Relaxed structures: ZrRu

In ZrRu, every Ru atom was replaced by Li or Os. Each began in the structure of ZrRu, and the atoms and the lattice relaxed within its symmetry.

ZrLi (Pm-3m), relaxed in RPBE (VASP):
{"group": "Pm-3m", "cell": {"a": 3.398}, "sites": [["Li", "1a", 0, 0, 0], ["Zr", "1b", 0.5, 0.5, 0.5]]}

ZrLi (Pm-3m), relaxed in r2SCAN (our DFT code):
{"group": "Pm-3m", "cell": {"a": 3.364}, "sites": [["Li", "1a", 0, 0, 0], ["Zr", "1b", 0.5, 0.5, 0.5]]}

ZrLi (Pm-3m), relaxed in PBE (SIESTA):
{"group": "Pm-3m", "cell": {"a": 3.364}, "sites": [["Li", "1a", 0, 0, 0], ["Zr", "1b", 0.5, 0.5, 0.5]]}

ZrOs (Pm-3m), relaxed in RPBE (VASP):
{"group": "Pm-3m", "cell": {"a": 3.298}, "sites": [["Os", "1a", 0, 0, 0], ["Zr", "1b", 0.5, 0.5, 0.5]]}

ZrOs (Pm-3m), relaxed in r2SCAN (our DFT code):
{"group": "Pm-3m", "cell": {"a": 3.273}, "sites": [["Os", "1a", 0, 0, 0], ["Zr", "1b", 0.5, 0.5, 0.5]]}

ZrLi (Pm-3m), held on the lattice of ZrRu, relaxed in RPBE (VASP):
{"group": "Pm-3m", "cell": {"a": 3.288}, "sites": [["Li", "1a", 0, 0, 0], ["Zr", "1b", 0.5, 0.5, 0.5]]}

ZrLi (Pm-3m), held on the lattice of ZrRu, relaxed in r2SCAN (our DFT code):
{"group": "Pm-3m", "cell": {"a": 3.26}, "sites": [["Li", "1a", 0, 0, 0], ["Zr", "1b", 0.5, 0.5, 0.5]]}

ZrLi (Pm-3m), held on the lattice of ZrRu, relaxed in PBE (SIESTA):
{"group": "Pm-3m", "cell": {"a": 3.274}, "sites": [["Li", "1a", 0, 0, 0], ["Zr", "1b", 0.5, 0.5, 0.5]]}
